Relaxed structures: SrCa2WN4

In SrCa2WN4, one Sr atom in 4 was replaced by K, Ag or Ba. All runs used one cell of 32 atoms, in which the atoms and the lattice relaxed.

K substituting for Sr in SrCa2WN4 (Pmn21), 1 in 4, spin-polarized, relaxed in r2SCAN:
32
Lattice="0 6.3711 5.6279 0 -6.3872 5.6462 7.8861 -0.008 5.637" pbc="T T T"
N 0 -0.649 2.543
W 0 1.198 2.96
N 0 1.308 4.791
N 0 -4.967 4.888
N 2.519 -2.082 5.124
N 3.966 0.662 5.426
Sr 0 5.42 5.592
Ca 2.029 -4.282 5.686
K 0 -1.152 5.693
Ca 1.984 2.016 5.693
W 3.999 -1.197 5.812
N 3.925 -1.313 7.666
N 3.961 5.066 7.657
N 1.596 -4.346 8.046
N 1.595 1.979 8.045
N 6.29 2.033 8.037
Sr 3.942 -5.371 8.464
Ca 1.935 -2.063 8.547
Ca 5.951 -2.079 8.477
N 0 -0.683 8.511
Sr 3.944 1.008 8.455
Ca 1.935 4.3 8.467
Ca 5.951 4.316 8.538
W 0 1.185 8.68
N 5.367 -2.09 10.761
N 2.279 -2.047 10.931
N 5.607 4.332 10.922
N 3.92 0.654 11.063
Ca 5.857 -4.29 11.323
Ca 5.902 2.007 11.33
W 3.887 -1.205 11.449
N 6.291 1.971 13.682

K substituting for Sr in SrCa2WN4 (Pmn21), 1 in 4, spin-polarized, relaxed in PBEsol:
32
Lattice="0 6.3515 5.556 0 -6.3652 5.5714 7.8458 -0.0069 5.5637" pbc="T T T"
N 0 -0.655 2.503
W 0 1.19 2.921
N 0 1.3 4.75
N 0 -4.976 4.843
N 2.486 -2.085 5.079
N 3.937 0.668 5.352
Sr 0 5.388 5.518
Ca 2.018 -4.28 5.606
K 0 -1.138 5.606
Ca 1.971 2.018 5.606
W 3.978 -1.19 5.735
N 3.917 -1.293 7.588
N 3.929 5.066 7.58
N 1.603 -4.328 7.947
N 1.599 1.984 7.948
N 6.242 2.031 7.939
Sr 3.921 -5.346 8.348
Sr 3.925 1.013 8.34
Ca 1.927 -2.056 8.413
Ca 5.929 -2.065 8.371
N 0 -0.686 8.384
Ca 1.917 4.293 8.363
Ca 5.919 4.303 8.406
W 0 1.181 8.561
N 5.36 -2.092 10.643
N 2.261 -2.039 10.779
N 5.585 4.319 10.772
N 3.909 0.661 10.916
Ca 5.828 -4.287 11.17
Ca 5.875 2.011 11.17
W 3.868 -1.197 11.298
N 6.247 1.978 13.512

Ag substituting for Sr in SrCa2WN4 (Pmn21), 1 in 4, spin-polarized, relaxed in r2SCAN:
32
Lattice="0 6.3825 5.6382 0 -6.3307 5.5775 7.7151 0.0259 5.6078" pbc="T T T"
N 0 -0.643 2.283
W 0 1.089 2.963
N 0 -4.997 4.803
N 0 0.974 4.837
N 2.148 -1.847 5.377
N 3.931 0.727 5.439
Sr 0 5.32 5.457
Ag 0 -1.147 5.638
Ca 1.934 1.993 5.629
Ca 1.904 -4.199 5.705
W 3.866 -1.118 5.798
N 3.97 -1.24 7.635
N 3.745 5.116 7.666
N 1.573 2.101 7.995
N 1.56 -4.309 8.076
N 6.155 2.048 8.106
Ca 1.89 -1.989 8.291
Ca 5.825 4.368 8.321
Sr 3.883 -5.289 8.409
N 0 -0.602 8.353
Sr 3.832 1.067 8.439
Ca 5.913 -1.982 8.569
W 0 1.252 8.596
Ca 1.802 4.375 8.599
N 2.404 -2.035 10.672
N 5.311 4.321 10.702
N 5.567 -1.821 10.984
N 3.784 0.753 11.047
Ca 5.781 2.019 11.237
Ca 5.811 -4.173 11.313
W 3.85 -1.092 11.406
N 6.142 2.127 13.603

Ag substituting for Sr in SrCa2WN4 (Pmn21), 1 in 4, spin-polarized, relaxed in PBEsol:
32
Lattice="0 6.3514 5.5697 0 -6.3072 5.5181 7.6633 0.0221 5.5439" pbc="T T T"
N 0 -0.656 2.233
W 0 1.073 2.928
N 0 -4.999 4.759
N 0 0.938 4.795
N 2.108 -1.837 5.341
N 3.904 0.732 5.377
Sr 0 5.283 5.378
Ca 1.915 1.982 5.549
Ca 1.887 -4.184 5.642
Ag 0 -1.155 5.602
W 3.836 -1.114 5.731
N 3.948 -1.227 7.568
N 3.715 5.102 7.594
N 1.573 2.098 7.9
N 1.563 -4.294 7.995
N 6.1 2.035 8.021
Ca 1.881 -1.99 8.186
N 0 -0.616 8.232
Ca 5.783 4.34 8.212
Sr 3.86 -5.267 8.314
Sr 3.804 1.062 8.34
Ca 5.881 -1.971 8.475
W 0 1.24 8.483
Ca 1.782 4.358 8.501
N 2.381 -2.039 10.546
N 5.283 4.29 10.572
N 5.555 -1.815 10.885
N 3.759 0.754 10.921
Ca 5.748 2.004 11.093
Ca 5.777 -4.162 11.186
W 3.827 -1.091 11.275
N 6.09 2.12 13.444

Ba substituting for Sr in SrCa2WN4 (Pmn21), 1 in 4, relaxed in r2SCAN:
32
Lattice="0 6.431 5.6507 0 -6.4341 5.6544 7.8145 -0.0015 5.6526" pbc="T T T"
N 0 -0.646 2.62
W 0 1.207 2.988
N 0 1.303 4.836
N 0 -4.974 4.879
N 2.453 -2.087 5.089
N 3.916 0.658 5.447
Ca 2.032 -4.309 5.708
Ba 0 -1.116 5.671
Ca 1.977 2.076 5.697
Sr 0 5.54 5.661
W 3.929 -1.2 5.821
N 3.822 -1.328 7.669
N 3.992 5.105 7.667
N 1.582 2.002 8.039
N 1.588 -4.373 8.075
N 6.227 2.06 8.073
Ca 5.871 -2.113 8.414
Ca 1.944 4.32 8.412
Sr 3.914 -5.448 8.476
N 0 -0.667 8.484
Sr 3.901 0.985 8.474
Ca 1.911 -2.104 8.656
W 0 1.212 8.691
Ca 5.903 4.328 8.655
N 5.361 -2.088 10.741
N 2.253 -2.031 11.02
N 5.561 4.401 11.019
N 3.898 0.656 11.1
Ca 5.838 2.074 11.35
Ca 5.783 -4.311 11.361
W 3.885 -1.202 11.474
N 6.233 2 13.691

Ba substituting for Sr in SrCa2WN4 (Pmn21), 1 in 4, relaxed in PBEsol:
32
Lattice="0 6.4148 5.5752 0 -6.4175 5.5784 7.7719 -0.0013 5.5768" pbc="T T T"
N 0 -0.651 2.587
W 0 1.204 2.944
N 0 -4.987 4.835
N 0 1.29 4.791
N 2.417 -2.086 5.037
N 3.893 0.663 5.373
Ca 2.018 -4.302 5.623
Ba 0 -1.106 5.586
Ca 1.968 2.074 5.611
Sr 0 5.514 5.58
W 3.907 -1.195 5.74
N 3.813 -1.311 7.588
N 3.959 5.106 7.587
N 1.587 2.006 7.938
N 1.593 -4.357 7.972
N 6.179 2.059 7.97
Ca 5.841 -2.107 8.301
Ca 1.931 4.309 8.3
Sr 3.891 -5.431 8.357
N 0 -0.671 8.355
Sr 3.88 0.986 8.355
Ca 1.902 -2.098 8.521
Ca 5.87 4.318 8.519
W 0 1.206 8.569
N 5.354 -2.087 10.613
N 2.234 -2.032 10.868
N 3.879 0.662 10.95
N 5.538 4.384 10.866
Ca 5.754 -4.303 11.199
Ca 5.804 2.072 11.188
W 3.865 -1.197 11.317
N 6.185 2.005 13.515
